Relaxed structures: HfZr2In

In HfZr2In, every Zr atom was replaced by V, Cr, Nb or Pd. Each began in the structure of HfZr2In, and the atoms and the lattice relaxed within its symmetry.

HfZr2In (P4/mmm), relaxed in LDA (GPAW):
{"group": "P4/mmm", "cell": {"a": 4.354, "c": 4.333}, "sites": [["Hf", "1a", 0, 0, 0], ["In", "1c", 0.5, 0.5, 0], ["Zr", "2e", 0, 0.5, 0.5]]}

HfZr2In (P4/mmm), relaxed in SCAN (VASP):
{"group": "P4/mmm", "cell": {"a": 4.441, "c": 4.391}, "sites": [["Hf", "1a", 0, 0, 0], ["In", "1c", 0.5, 0.5, 0], ["Zr", "2e", 0, 0.5, 0.5]]}

HfZr2In (P4/mmm), relaxed in OFR2 (VASP):
{"group": "P4/mmm", "cell": {"a": 4.42, "c": 4.401}, "sites": [["Hf", "1a", 0, 0, 0], ["In", "1c", 0.5, 0.5, 0], ["Zr", "2e", 0, 0.5, 0.5]]}

HfZr2In (P4/mmm), relaxed in AM05 (SIESTA):
{"group": "P4/mmm", "cell": {"a": 4.416, "c": 4.398}, "sites": [["Hf", "1a", 0, 0, 0], ["In", "1c", 0.5, 0.5, 0], ["Zr", "2e", 0, 0.5, 0.5]]}

HfV2In (P4/mmm), not the ground state, unstable to distortion according to a learned potential, relaxed in PBEsol (VASP) (doubtful):
{"group": "P4/mmm", "cell": {"a": 4.316, "c": 3.576}, "sites": [["Hf", "1a", 0, 0, 0], ["In", "1c", 0.5, 0.5, 0], ["V", "2e", 0, 0.5, 0.5]]}

HfV2In (P4/mmm), not the ground state, unstable to distortion according to a learned potential, relaxed in SCAN (VASP) (doubtful):
{"group": "P4/mmm", "cell": {"a": 4.272, "c": 3.701}, "sites": [["Hf", "1a", 0, 0, 0], ["In", "1c", 0.5, 0.5, 0], ["V", "2e", 0, 0.5, 0.5]]}

HfV2In (P4/mmm), not the ground state, unstable to distortion according to a learned potential, relaxed in OFR2 (VASP) (doubtful):
{"group": "P4/mmm", "cell": {"a": 4.29, "c": 3.661}, "sites": [["Hf", "1a", 0, 0, 0], ["In", "1c", 0.5, 0.5, 0], ["V", "2e", 0, 0.5, 0.5]]}

HfV2In (P4/mmm), not the ground state, unstable to distortion according to a learned potential, relaxed in AM05 (SIESTA) (doubtful):
{"group": "P4/mmm", "cell": {"a": 4.341, "c": 3.573}, "sites": [["Hf", "1a", 0, 0, 0], ["In", "1c", 0.5, 0.5, 0], ["V", "2e", 0, 0.5, 0.5]]}

HfCr2In (P4/mmm), spin-polarized, not the ground state, relaxed in PBEsol (VASP):
{"group": "P4/mmm", "cell": {"a": 4.5, "c": 3.227}, "sites": [["Cr", "2e", 0, 0.5, 0.5], ["Hf", "1a", 0, 0, 0], ["In", "1c", 0.5, 0.5, 0]]}

HfCr2In (P4/mmm), spin-polarized, not the ground state, relaxed in SCAN (VASP):
{"group": "P4/mmm", "cell": {"a": 4.551, "c": 3.245}, "sites": [["Cr", "2e", 0, 0.5, 0.5], ["Hf", "1a", 0, 0, 0], ["In", "1c", 0.5, 0.5, 0]]}

HfCr2In (P4/mmm), spin-polarized, not the ground state, relaxed in OFR2 (VASP):
{"group": "P4/mmm", "cell": {"a": 4.557, "c": 3.224}, "sites": [["Cr", "2e", 0, 0.5, 0.5], ["Hf", "1a", 0, 0, 0], ["In", "1c", 0.5, 0.5, 0]]}

HfCr2In (P4/mmm), spin-polarized, not the ground state, relaxed in AM05 (SIESTA):
{"group": "P4/mmm", "cell": {"a": 4.521, "c": 3.222}, "sites": [["Cr", "2e", 0, 0.5, 0.5], ["Hf", "1a", 0, 0, 0], ["In", "1c", 0.5, 0.5, 0]]}

HfNb2In (P4/mmm), unstable to distortion according to a learned potential, relaxed in PBEsol (VASP):
{"group": "P4/mmm", "cell": {"a": 4.073, "c": 4.579}, "sites": [["Hf", "1a", 0, 0, 0], ["In", "1c", 0.5, 0.5, 0], ["Nb", "2e", 0, 0.5, 0.5]]}

HfNb2In (P4/mmm), unstable to distortion according to a learned potential, relaxed in LDA (GPAW):
{"group": "P4/mmm", "cell": {"a": 4.034, "c": 4.535}, "sites": [["Hf", "1a", 0, 0, 0], ["In", "1c", 0.5, 0.5, 0], ["Nb", "2e", 0, 0.5, 0.5]]}

HfNb2In (P4/mmm), unstable to distortion according to a learned potential, relaxed in SCAN (VASP):
{"group": "P4/mmm", "cell": {"a": 4.096, "c": 4.624}, "sites": [["Hf", "1a", 0, 0, 0], ["In", "1c", 0.5, 0.5, 0], ["Nb", "2e", 0, 0.5, 0.5]]}

HfNb2In (P4/mmm), unstable to distortion according to a learned potential, relaxed in OFR2 (VASP):
{"group": "P4/mmm", "cell": {"a": 4.081, "c": 4.598}, "sites": [["Hf", "1a", 0, 0, 0], ["In", "1c", 0.5, 0.5, 0], ["Nb", "2e", 0, 0.5, 0.5]]}

HfNb2In (P4/mmm), unstable to distortion according to a learned potential, relaxed in AM05 (SIESTA):
{"group": "P4/mmm", "cell": {"a": 4.08, "c": 4.594}, "sites": [["Hf", "1a", 0, 0, 0], ["In", "1c", 0.5, 0.5, 0], ["Nb", "2e", 0, 0.5, 0.5]]}

HfPd2In (P4/mmm), relaxed in r2SCAN (VASP):
{"group": "P4/mmm", "cell": {"a": 4.782, "c": 3.089}, "sites": [["Hf", "1a", 0, 0, 0], ["In", "1c", 0.5, 0.5, 0], ["Pd", "2e", 0, 0.5, 0.5]]}

HfPd2In (P4/mmm), relaxed in PBEsol (VASP):
{"group": "P4/mmm", "cell": {"a": 4.764, "c": 3.048}, "sites": [["Hf", "1a", 0, 0, 0], ["In", "1c", 0.5, 0.5, 0], ["Pd", "2e", 0, 0.5, 0.5]]}

HfPd2In (P4/mmm), relaxed in SCAN (VASP):
{"group": "P4/mmm", "cell": {"a": 4.761, "c": 3.059}, "sites": [["Hf", "1a", 0, 0, 0], ["In", "1c", 0.5, 0.5, 0], ["Pd", "2e", 0, 0.5, 0.5]]}

HfPd2In (P4/mmm), relaxed in OFR2 (VASP):
{"group": "P4/mmm", "cell": {"a": 4.763, "c": 3.058}, "sites": [["Hf", "1a", 0, 0, 0], ["In", "1c", 0.5, 0.5, 0], ["Pd", "2e", 0, 0.5, 0.5]]}

HfPd2In (P4/mmm), relaxed in AM05 (SIESTA):
{"group": "P4/mmm", "cell": {"a": 4.763, "c": 3.056}, "sites": [["Hf", "1a", 0, 0, 0], ["In", "1c", 0.5, 0.5, 0], ["Pd", "2e", 0, 0.5, 0.5]]}

HfV2In (P4/mmm), held on the lattice of HfZr2In, spin-polarized, relaxed in r2SCAN (VASP):
{"group": "P4/mmm", "cell": {"a": 4.453, "c": 4.436}, "sites": [["Hf", "1a", 0, 0, 0], ["In", "1c", 0.5, 0.5, 0], ["V", "2e", 0, 0.5, 0.5]]}

HfV2In (P4/mmm), held on the lattice of HfZr2In, spin-polarized, relaxed in PBEsol (VASP):
{"group": "P4/mmm", "cell": {"a": 4.404, "c": 4.382}, "sites": [["Hf", "1a", 0, 0, 0], ["In", "1c", 0.5, 0.5, 0], ["V", "2e", 0, 0.5, 0.5]]}

HfV2In (P4/mmm), held on the lattice of HfZr2In, spin-polarized, relaxed in SCAN (VASP):
{"group": "P4/mmm", "cell": {"a": 4.441, "c": 4.392}, "sites": [["Hf", "1a", 0, 0, 0], ["In", "1c", 0.5, 0.5, 0], ["V", "2e", 0, 0.5, 0.5]]}

HfV2In (P4/mmm), held on the lattice of HfZr2In, spin-polarized, relaxed in OFR2 (VASP):
{"group": "P4/mmm", "cell": {"a": 4.42, "c": 4.401}, "sites": [["Hf", "1a", 0, 0, 0], ["In", "1c", 0.5, 0.5, 0], ["V", "2e", 0, 0.5, 0.5]]}

HfV2In (P4/mmm), held on the lattice of HfZr2In, spin-polarized, relaxed in AM05 (SIESTA):
{"group": "P4/mmm", "cell": {"a": 4.416, "c": 4.398}, "sites": [["Hf", "1a", 0, 0, 0], ["In", "1c", 0.5, 0.5, 0], ["V", "2e", 0, 0.5, 0.5]]}
